Hf3Zr2TiN6 (P2/m)

Hf3Zr2TiN6 was derived from HfTiN2 (P2/m; itself made from TiN by substitution) by replacing 66.7% of the Ti by Zr in an ordered pattern.

The geometry is from PBEsol (VASP, 520 eV cutoff) under symmetry constraints. Values from the machine-learned potential PET-OMat-S follow a separate relaxation.

Computing times, on virtual CPUs of a shared server
Method | k-points | One run
PBEsol (VASP) | 6×11×5 | 3 min on 4 CPUs
r2SCAN (VASP) | 6×11×5 | 4.4 min on 6 CPUs
PET-OMat-S | n/a | under 1 s on 1 CPU
One run is the wall time to compute the 12-atom cell from scratch, at fixed geometry with those k-points, plus any analysis of its bands, orbitals and charges, which differs between methods.

The density of states is a broadened average over interpolated bands, and can be 20% or more from the value at the Fermi level itself.

The crystal is monoclinic (P2/m). Its primitive cell in JSON:
{"lattice_angstrom": [[-5.4831, 0.0, -0.0006], [0.0, -3.1691, 0.0], [0.0009, 0.0, 7.7386]], "species": ["N", "N", "N", "N", "N", "N", "Zr", "Zr", "Ti", "Hf", "Hf", "Hf"], "fractional": [[0.6694, 0.0, 0.6607], [0.1637, 0.5, 0.6606], [0.3306, 0.0, 0.3393], [0.5, 0.5, 0.0], [0.8363, 0.5, 0.3394], [0.0, 0.0, 0.0], [0.3367, 0.0, 0.8273], [0.6633, 0.0, 0.1727], [0.5, 0.5, 0.5], [0.8298, 0.5, 0.8322], [0.0, 0.0, 0.5], [0.1702, 0.5, 0.1678]]}

Property | Method and value
Formation energy (eV/atom) | PBEsol gives −1.955, PET-OMat-S gives −1.794
Volume per atom (Å³) | PBEsol gives 11.21, PET-OMat-S gives 11.54
Bulk modulus (GPa) | PET-OMat-S gives 243
Density of states within 0.4 eV of E_F (states/eV per atom) | PBEsol gives 0.33

It has no band gap in PBEsol, and the states at the Fermi level are mainly Ti d, Hf d and Zr d.

At 0 K, PET-OMat-S finds no imaginary vibration in a supercell of 24 atoms. Its PBEsol energy of mixing from HfTiN2 and HfZrN2 in the P2/m structure is +16 meV/atom.